Relaxed structures: Cu2NiSn

Hydrostatic pressure was applied to Cu2NiSn. The atoms and the lattice relaxed at each pressure.

Cu2NiSn (F-43m), at 5 GPa, relaxed in PBE (VASP):
{"group": "F-43m", "cell": {"a": 6.0}, "sites": [["Cu", "4b", 0, 0, 0.5], ["Cu", "4c", 0.25, 0.25, 0.25], ["Ni", "4d", 0.25, 0.25, 0.75], ["Sn", "4a", 0, 0, 0]]}

Cu2NiSn (F-43m), at 10 GPa, relaxed in PBE (VASP):
{"group": "F-43m", "cell": {"a": 5.94}, "sites": [["Cu", "4b", 0, 0, 0.5], ["Cu", "4c", 0.25, 0.25, 0.25], ["Ni", "4d", 0.25, 0.25, 0.75], ["Sn", "4a", 0, 0, 0]]}

Cu2NiSn (F-43m), at 15 GPa, relaxed in PBE (VASP):
{"group": "F-43m", "cell": {"a": 5.888}, "sites": [["Cu", "4b", 0, 0, 0.5], ["Cu", "4c", 0.25, 0.25, 0.25], ["Ni", "4d", 0.25, 0.25, 0.75], ["Sn", "4a", 0, 0, 0]]}
